Relaxed structures: GeSi3

In GeSi3, one Ge atom in 12 (site 2 of 4) was replaced by C or Ga. All runs used one cell of 48 atoms, in which the atoms and the lattice relaxed.

GeSi3 (R3m), relaxed in PBEsol (GPAW):
{"group": "R3m", "cell": {"a": 3.888, "c": 76.139}, "sites": [["Ge", "3a", 0, 0, 0.0306], ["Ge", "3a", 0, 0, 0.1562], ["Ge", "3a", 0, 0, 0.1885], ["Ge", "3a", 0, 0, 0.4372], ["Si", "3a", 0, 0, 0.0623], ["Si", "3a", 0, 0, 0.2812], ["Si", "3a", 0, 0, 0.3122], ["Si", "3a", 0, 0, 0.4056], ["Si", "3a", 0, 0, 0.5326], ["Si", "3a", 0, 0, 0.5634], ["Si", "3a", 0, 0, 0.6556], ["Si", "3a", 0, 0, 0.6865], ["Si", "3a", 0, 0, 0.7813], ["Si", "3a", 0, 0, 0.8121], ["Si", "3a", 0, 0, 0.9069], ["Si", "3a", 0, 0, 0.9378]]}

C substituting for Ge (site 2 of 4) in GeSi3 (R3m), 1 in 12, relaxed in PBEsol (GPAW):
48
Lattice="-0.0001 -6.6715 0 -5.7777 -3.3358 0 1.9259 -1.1119 -25.1399" pbc="T T T"
Si -3.831 -6.684 -23.562
Si 0 -6.647 -23.559
Si -1.947 -3.348 -23.559
Ge -1.892 -7.803 -22.722
Ge -3.886 -4.468 -22.722
Ge 0 -4.408 -22.722
Si -1.876 -7.812 -20.312
Si -3.901 -4.477 -20.312
Si 0 -4.39 -20.312
Si -3.852 -8.896 -19.671
Si -1.926 -5.56 -19.671
Si 0 -2.224 -19.293
Ge -3.852 -8.896 -17.3
Ge -1.926 -5.559 -17.3
C 0 -2.224 -17.303
Si 0 -7.006 -16.643
Si -4.141 -6.505 -16.644
Si -1.636 -3.169 -16.643
Si 0 -6.733 -14.305
Si -3.905 -6.641 -14.305
Si -1.873 -3.305 -14.305
Ge -1.957 -7.766 -13.465
Ge 0 -4.484 -13.467
Ge -3.821 -4.43 -13.467
Ge -1.946 -7.772 -11.008
Ge 0 -4.471 -11.011
Ge -3.832 -4.436 -11.011
Si -3.853 -8.896 -10.158
Si -1.926 -5.559 -10.158
Si 0.001 -2.224 -10.22
Si 0.001 -2.225 -7.857
Si -3.853 -8.896 -7.814
Si -1.926 -5.558 -7.814
Si -3.856 -6.669 -7.046
Si -0.002 -6.68 -7.046
Si -1.92 -3.33 -7.046
Si -3.853 -6.671 -4.69
Si -0.003 -6.678 -4.69
Si -1.922 -3.33 -4.69
Si -1.928 -7.782 -3.893
Si 0 -4.45 -3.914
Si -3.85 -4.446 -3.914
Si -3.851 -4.447 -1.562
Si 0 -4.449 -1.562
Si -1.927 -7.783 -1.531
Si -3.862 -8.901 -0.768
Si -1.926 -5.548 -0.768
Si 0.01 -2.229 -0.772

Ga substituting for Ge (site 2 of 4) in GeSi3 (R3m), 1 in 12, relaxed in PBEsol (GPAW):
48
Lattice="-0.0003 -6.7385 -0.0003 -5.8356 -3.3695 0.0003 1.9469 -1.1241 -25.3766" pbc="T T T"
Si -3.893 -6.737 -23.869
Si 0.002 -6.745 -23.869
Si -1.938 -3.368 -23.869
Ge -1.95 -7.859 -23.051
Ge -3.881 -4.49 -23.051
Ge 0.002 -4.502 -23.051
Si -1.939 -7.865 -20.638
Si -3.893 -4.496 -20.638
Si 0.002 -4.489 -20.638
Si -3.888 -8.986 -19.875
Si -1.943 -5.617 -19.875
Si 0.002 -2.248 -19.896
Ge -3.89 -8.985 -17.453
Ge -1.944 -5.616 -17.453
Ga 0.001 -2.247 -17.485
Si -3.89 -6.739 -16.649
Si 0.001 -6.741 -16.649
Si -1.943 -3.37 -16.649
Si -3.88 -6.745 -14.308
Si 0 -6.726 -14.308
Si -1.956 -3.376 -14.308
Ge -1.938 -7.866 -13.482
Ge -3.897 -4.497 -13.482
Ge 0 -4.484 -13.482
Ge -1.942 -7.864 -11.023
Ge -3.894 -4.494 -11.023
Ge 0 -4.489 -11.023
Si -3.89 -8.985 -10.211
Si -1.945 -5.616 -10.211
Si 0 -2.246 -10.201
Si -3.89 -8.985 -7.856
Si -1.945 -5.616 -7.856
Si 0 -2.246 -7.849
Si -3.89 -6.739 -7.091
Si 0 -6.738 -7.091
Si -1.946 -3.37 -7.091
Si -3.891 -6.739 -4.731
Si 0 -6.738 -4.731
Si -1.946 -3.37 -4.731
Si -1.945 -7.862 -3.971
Si -3.891 -4.493 -3.966
Si 0 -4.492 -3.966
Si -1.945 -7.862 -1.612
Si -3.89 -4.493 -1.605
Si 0 -4.492 -1.605
Si -3.888 -8.984 -0.846
Si -1.945 -5.618 -0.846
Si -0.002 -2.245 -0.845
